Relaxed structures: B2NP

In B2NP, every P atom was replaced by As or Sb. Each began in the structure of B2NP, and the atoms and the lattice relaxed within its symmetry.

B2NP (P-6m2), unstable to distortion according to a learned potential, relaxed in r2SCAN+rVV10 (our DFT code):
{"group": "P-6m2", "cell": {"a": 2.91, "c": 6.788}, "sites": [["B", "1e", "2/3", "1/3", 0], ["B", "1f", "2/3", "1/3", 0.5], ["N", "1b", 0, 0, 0.5], ["P", "1c", "1/3", "2/3", 0]]}

B2NP (P-6m2), unstable to distortion according to a learned potential, relaxed in LDA (our DFT code):
{"group": "P-6m2", "cell": {"a": 2.891, "c": 6.54}, "sites": [["B", "1e", "2/3", "1/3", 0], ["B", "1f", "2/3", "1/3", 0.5], ["N", "1b", 0, 0, 0.5], ["P", "1c", "1/3", "2/3", 0]]}

B2NP (P-6m2), unstable to distortion according to a learned potential, relaxed in vdW-DF (SIESTA):
{"group": "P-6m2", "cell": {"a": 2.962, "c": 7.108}, "sites": [["B", "1e", "2/3", "1/3", 0], ["B", "1f", "2/3", "1/3", 0.5], ["N", "1b", 0, 0, 0.5], ["P", "1c", "1/3", "2/3", 0]]}

B2NAs (P-6m2), unstable to distortion according to a learned potential, relaxed in r2SCAN+rVV10 (our DFT code):
{"group": "P-6m2", "cell": {"a": 3.03, "c": 6.787}, "sites": [["As", "1c", "1/3", "2/3", 0], ["B", "1e", "2/3", "1/3", 0], ["B", "1f", "2/3", "1/3", 0.5], ["N", "1b", 0, 0, 0.5]]}

B2NAs (P-6m2), unstable to distortion according to a learned potential, relaxed in LDA (our DFT code):
{"group": "P-6m2", "cell": {"a": 3.009, "c": 6.521}, "sites": [["As", "1c", "1/3", "2/3", 0], ["B", "1e", "2/3", "1/3", 0], ["B", "1f", "2/3", "1/3", 0.5], ["N", "1b", 0, 0, 0.5]]}

B2NAs (P-6m2), unstable to distortion according to a learned potential, relaxed in vdW-DF (SIESTA):
{"group": "P-6m2", "cell": {"a": 3.091, "c": 7.247}, "sites": [["As", "1c", "1/3", "2/3", 0], ["B", "1e", "2/3", "1/3", 0], ["B", "1f", "2/3", "1/3", 0.5], ["N", "1b", 0, 0, 0.5]]}

B2NSb (P-6m2), unstable to distortion according to a learned potential, relaxed in r2SCAN+rVV10 (our DFT code):
{"group": "P-6m2", "cell": {"a": 3.328, "c": 6.51}, "sites": [["B", "1e", "2/3", "1/3", 0], ["B", "1f", "2/3", "1/3", 0.5], ["N", "1b", 0, 0, 0.5], ["Sb", "1c", "1/3", "2/3", 0]]}

B2NSb (P-6m2), unstable to distortion according to a learned potential, relaxed in LDA (our DFT code):
{"group": "P-6m2", "cell": {"a": 3.299, "c": 6.141}, "sites": [["B", "1e", "2/3", "1/3", 0], ["B", "1f", "2/3", "1/3", 0.5], ["N", "1b", 0, 0, 0.5], ["Sb", "1c", "1/3", "2/3", 0]]}

B2NSb (P-6m2), unstable to distortion according to a learned potential, relaxed in vdW-DF (SIESTA):
{"group": "P-6m2", "cell": {"a": 3.407, "c": 7.178}, "sites": [["B", "1e", "2/3", "1/3", 0], ["B", "1f", "2/3", "1/3", 0.5], ["N", "1b", 0, 0, 0.5], ["Sb", "1c", "1/3", "2/3", 0]]}

B2NAs (P-6m2), held on the lattice of B2NP, relaxed in r2SCAN+rVV10 (our DFT code):
{"group": "P-6m2", "cell": {"a": 2.91, "c": 6.788}, "sites": [["As", "1c", "1/3", "2/3", 0], ["B", "1e", "2/3", "1/3", 0], ["B", "1f", "2/3", "1/3", 0.5], ["N", "1b", 0, 0, 0.5]]}

B2NAs (P-6m2), held on the lattice of B2NP, relaxed in LDA (our DFT code):
{"group": "P-6m2", "cell": {"a": 2.891, "c": 6.541}, "sites": [["As", "1c", "1/3", "2/3", 0], ["B", "1e", "2/3", "1/3", 0], ["B", "1f", "2/3", "1/3", 0.5], ["N", "1b", 0, 0, 0.5]]}

B2NAs (P-6m2), held on the lattice of B2NP, relaxed in vdW-DF (SIESTA):
{"group": "P-6m2", "cell": {"a": 2.962, "c": 7.107}, "sites": [["As", "1c", "1/3", "2/3", 0], ["B", "1e", "2/3", "1/3", 0], ["B", "1f", "2/3", "1/3", 0.5], ["N", "1b", 0, 0, 0.5]]}
